Crystal record: Na2MoWIn4F12 (I4/mmm)

This crystal was derived from NaMoTl2F6 (Fm-3m) by replacing Tl by In, then rearranging the Na and Mo atoms into a pattern of space group P4/mmm, then replacing 50% of the Mo by W in an ordered pattern.

Method
r2SCAN: meta-GGA DFT (VASP), gave the structure
PBEsol: plane-wave DFT (VASP), relaxed for itself

Computing times, on virtual CPUs of a shared Intel Xeon server
Method | k-points | One run
r2SCAN (VASP) | 6×6×6 | 35 min on 16 CPUs
PBEsol (VASP) | 6×6×6 | 12 min on 16 CPUs
HSE06 (VASP) | 3×3×3 | 61 min on 16 CPUs
One run is the wall time to compute the 20-atom cell from scratch, at fixed geometry with those k-points, plus any analysis of its bands, orbitals and charges, which differs between methods.

A machine-learned potential finds that this structure, once disturbed, distorts and gains at least 50 meV per atom. r2SCAN tends to overstate a metal's moments. r2SCAN often misses the gap of magnetic compounds like this one. The density of states is a broadened average over interpolated bands, and can be 20% or more from the value at the Fermi level itself. The spins were started parallel, and another order may lie lower. A review of the runs doubts the spin moment per atom, density of states, band gap and formation energy from r2SCAN (VASP), PBEsol (VASP), N12 (VASP) and HSE06 (VASP), as a missing or small moment may come from starting with too little spin, or none.

Structure
The crystal is tetragonal (I4/mmm). Its primitive cell in fractional coordinates:
a, b, c = 7.443, 7.443, 7.443 Å; α, β, γ = 70.95°, 110.32°, 70.95°
F 0 0.7478 0.2522
F 0.5 0.747 0.753
F 0 0.2752 0.7248
F 0.5 0.2759 0.2241
F 0.7637 0.7478 0.4885
F 0.2645 0.747 0.9885
F 0.2363 0.2752 0.4885
F 0.7355 0.2759 0.9885
F 0.25 0.0115 0.2385
F 0.75 0.0115 0.7385
F 0.2498 0.5115 0.7383
F 0.7502 0.5115 0.2387
Na 0 0.0115 0.9885
Na 0.5 0.0115 0.4885
W 0 0.5115 0.4885
Mo 0.5 0.5115 0.9885
In 0 0.5115 0.9885
In 0.5 0.5115 0.4885
In 0.5 0.0115 0.9885
In 0 0.0115 0.4885

Properties
Property | Method and value
Formation energy (eV/atom) | r2SCAN gives −2.195
Spin moment per atom (μB) | r2SCAN gives 0.10, PBEsol gives 0.08
Volume per atom (Å³) | r2SCAN gives 15.87, PBEsol gives 15.62
Density of states within 0.4 eV of E_F (states/eV per atom) | r2SCAN gives 0.09, PBEsol gives 0.52

It has no band gap in r2SCAN, and the states at the Fermi level are mainly W d. In GPAW, PBEsol converged to another spin state. N12 in the program VASP disagrees on the density of states within 0.4 eV of E_F, giving 0.69 states/eV per atom. The machine-learned potential PET-OMat-S disagrees on the volume per atom, giving 17.16 Å³.

Stability
At 0 K, the machine-learned potential PET-OMat-S finds it unstable, with imaginary vibration at the zone centre (down to 122i cm⁻¹).